Relaxed structures: Si4GeC3

In Si4GeC3, one Si atom in 16 was replaced by Al or Sn. All runs used one cell of 32 atoms, in which the atoms and the lattice relaxed.

Al substituting for Si in Si4GeC3 (P-43m), 1 in 16, relaxed in PBE (VASP):
{"group": "R3m", "cell": {"a": 13.343, "c": 8.052}, "sites": [["Al", "3a", 0, 0, 0.9632], ["C", "9b", 0.0885, 0.1769, 0.9181], ["C", "9b", 0.1663, 0.0832, 0.5851], ["C", "18c", 0.0014, 0.2507, 0.2507], ["Ge", "3a", 0, 0, 0.2539], ["Ge", "9b", 0.1676, 0.3353, 0.5857], ["Si", "9b", 0.0009, 0.5005, 0.9769], ["Si", "9b", 0.0764, 0.1528, 0.6746], ["Si", "9b", 0.1831, 0.0916, 0.3385], ["Si", "18c", 0.0165, 0.2598, 0.007]]}

Sn substituting for Si in Si4GeC3 (P-43m), 1 in 16, relaxed in PBE (VASP):
{"group": "R3m", "cell": {"a": 13.407, "c": 8.137}, "sites": [["C", "9b", 0.0933, 0.1866, 0.9115], ["C", "9b", 0.1672, 0.0836, 0.5857], ["C", "18c", 0.0023, 0.2507, 0.2498], ["Ge", "3a", 0, 0, 0.2726], ["Ge", "9b", 0.1683, 0.3367, 0.5829], ["Si", "9b", 0.0004, 0.5002, 0.9771], ["Si", "9b", 0.0778, 0.1556, 0.6719], ["Si", "9b", 0.184, 0.092, 0.3416], ["Si", "18c", 0.0163, 0.2622, 0.0067], ["Sn", "3a", 0, 0, 0.9762]]}
